Relaxed structures: RuPt

One point defect at a time was put into RuPt: Pt vacancy; O interstitial. The perfect cell has 32 atoms. Its lattice was held, and the atoms relaxed.

A neutral Pt vacancy in RuPt (P4/mmm), 32-atom cell, relaxed in r2SCAN (VASP):
{"group": "I4/mmm", "cell": {"a": 10.858, "c": 7.815}, "sites": [["Pt", "2b", 0, 0, 0.5], ["Pt", "4c", 0, 0.5, 0], ["Pt", "8h", 0.2494, 0.2494, 0], ["Pt", "8i", 0, 0.2419, 0], ["Pt", "8j", 0, 0.2508, 0.5], ["Ru", "16k", 0.1237, 0.3763, 0.25], ["Ru", "16m", 0.1227, 0.1227, 0.2462]]}

A neutral Pt vacancy in RuPt (P4/mmm), 32-atom cell, relaxed in PBEsol (Quantum ESPRESSO):
{"group": "I4/mmm", "cell": {"a": 10.791, "c": 7.746}, "sites": [["Pt", "2b", 0, 0, 0.5], ["Pt", "4c", 0, 0.5, 0], ["Pt", "8h", 0.2495, 0.2495, 0], ["Pt", "8i", 0, 0.2424, 0], ["Pt", "8j", 0, 0.2507, 0.5], ["Ru", "16k", 0.1239, 0.3761, 0.25], ["Ru", "16m", 0.1229, 0.1229, 0.2464]]}

A neutral O interstitial in RuPt (P4/mmm), 32-atom cell, relaxed in r2SCAN (VASP):
{"group": "I4/mmm", "cell": {"a": 10.858, "c": 7.815}, "sites": [["O", "2b", 0, 0, 0.5], ["Pt", "4d", 0, 0.5, 0.25], ["Pt", "4e", 0, 0, 0.2221], ["Pt", "8f", 0.25, 0.25, 0.25], ["Pt", "16n", 0, 0.2509, 0.2481], ["Ru", "8h", 0.1285, 0.1285, 0], ["Ru", "8h", 0.1335, 0.1335, 0.5], ["Ru", "16l", 0.1248, 0.3742, 0.5]]}

A neutral O interstitial in RuPt (P4/mmm), 32-atom cell, relaxed in PBEsol (Quantum ESPRESSO):
{"group": "I4/mmm", "cell": {"a": 10.791, "c": 7.746}, "sites": [["O", "2b", 0, 0, 0.5], ["Pt", "4d", 0, 0.5, 0.25], ["Pt", "4e", 0, 0, 0.2232], ["Pt", "8f", 0.25, 0.25, 0.25], ["Pt", "16n", 0, 0.2511, 0.248], ["Ru", "8h", 0.1283, 0.1283, 0], ["Ru", "8h", 0.133, 0.133, 0.5], ["Ru", "16l", 0.1248, 0.3742, 0.5]]}
